Tetragonal YSc2InN4 from first principles

The starting structure is that of ScN (Fm-3m), with 1/4 of the Sc replaced by In and 1/4 of the Sc replaced by Y in one ordered arrangement.

Method
PBEsol: plane-wave DFT (VASP), gave the structure
SevenNet-0: machine-learned potential, relaxed for itself
r2SCAN: meta-GGA DFT (VASP), at the PBEsol geometry

Computing times, on virtual CPUs of a shared server
Method | k-points | One run
PBEsol (VASP) | 8×8×8 | 3.6 min on 1 CPU
r2SCAN (VASP) | 8×8×8 | 9.4 min on 2 CPUs
SevenNet-0 | n/a | under 1 s on 1 CPU
One run is the wall time to compute the 8-atom cell from scratch, at fixed geometry with those k-points, plus any analysis of its bands, orbitals and charges, which differs between methods.

Properties
Property | PBEsol | SevenNet-0 | r2SCAN
Band gap (eV) | 0.33 | n/a | 0.84
Formation energy (eV/atom) | −1.392 | −1.324 | n/a
Volume per atom (Å³) | 12.42 | 12.85 | n/a
Bulk modulus (GPa) | 188 | 193 | n/a
Shear modulus (GPa) | 130 | 94 | n/a

In PBEsol the valence edge is mainly N p; the conduction edge is mainly In s and N s.

Stability
At 0 K, SevenNet-0 finds no imaginary vibration in a supercell of 64 atoms.

Structure
data_YSc2InN4
_symmetry_space_group_name_H-M 'P4/mmm'
_symmetry_Int_Tables_number 123
_cell_length_a 4.628
_cell_length_b 4.628
_cell_length_c 4.637
_cell_angle_alpha 90
_cell_angle_beta 90
_cell_angle_gamma 90
loop_
_atom_site_label
_atom_site_fract_x
_atom_site_fract_y
_atom_site_fract_z
N1 0 0.5 0.5
N2 0 0 0
N3 0.5 0.5 0
Sc1 0 0.5 0
Y1 0 0 0.5
In1 0.5 0.5 0.5

Y has 6 N at 2.31 to 2.32 Å; Sc has 6 N at 2.31 to 2.32 Å; In has 6 N at 2.31 to 2.32 Å.